Crystal record: Cu2ZnGeSe4 (Pmn21)

This crystal was built from Cu2ZnSiSe4 (Pmn21) by replacing Si by Ge.

VASP relaxed the cell in r2SCAN, with PBE PAW potentials (Cu, Zn, Ge_d, Se), a 500 eV cutoff, Gaussian smearing of 0.02 eV. That geometry also served for the hybrid HSE06 (VASP). A copy was also relaxed with PBEsol (GPAW).

Computing times, on virtual CPUs of a shared Intel Xeon server
Method | k-points | One run
r2SCAN (VASP) | 3×4×4 | not given
PBEsol (GPAW) | 3×4×4 | 9 min on 4 CPUs
rSCAN (VASP) | 3×4×4 | not given
HSE06 (VASP) | 2×2×2 | not given
SOGGA11-X (VASP) | 2×2×2 | not given
One run is the wall time to compute the 16-atom cell from scratch, at fixed geometry with those k-points, plus any analysis of its bands, orbitals and charges, which differs between methods.

Optical values are for the mean permittivity over polarisations, from direct transitions, broadened by 0.1 eV or more, and lack excitons, local fields and phonons. They have a k-mesh of their own (4×6×6), which can leave them a few per cent off. For HSE06 they come from the transitions of r2SCAN, all moved by the difference between the direct gaps, which can jump by a few tenths of an eV where that gap changes its k-point or its bands. The onset of absorption is not the band gap. In tests on known crystals, it was typically 23% too low in PBEsol and 8% too low in r2SCAN, but 9% too high with the hybrid HSE06.

The crystal is orthorhombic (Pmn21). Its primitive cell in extended XYZ format, in Å:
16
Lattice="7.8457 0 0 0 6.8335 0 0 0 6.5026" pbc="T T T"
Ge 0 2.285 0.046
Ge 3.923 4.549 3.297
Cu 1.95 5.665 0.001
Cu 1.973 1.168 3.253
Cu 5.895 5.665 0.001
Cu 5.873 1.168 3.253
Zn 0 4.481 3.301
Zn 3.923 2.353 0.05
Se 0 4.541 0.834
Se 3.923 2.292 4.085
Se 0 2.189 4.143
Se 3.923 4.644 0.892
Se 1.931 1.095 0.858
Se 1.991 5.738 4.109
Se 5.914 1.095 0.858
Se 5.854 5.738 4.109

At 0 K, the machine-learned potential PET-OMat-S finds no imaginary vibration in a supercell of 64 atoms.

Method | Band gap (eV) | Formation energy (eV/atom) | Volume per atom (Å³) | Onset of strong absorption (10 per μm), in eV
r2SCAN | 0.20 | −0.434 | 21.79 | 1.62
HSE06 | 0.98 | n/a | n/a | 2.08
PBEsol | 0.00 | −0.335 | 21.49 | n/a

The r2SCAN gap is so narrow that the bands may be crossed or inverted. SOGGA11-X typically makes a semiconductor's gap 1.6 eV too wide. The hybrid SOGGA11-X in the program VASP disagrees on the band gap, giving 2.80 eV.

A sample of this composition has been made, with a cell that fits I-4 (quoted by Rondiya et al., 2021).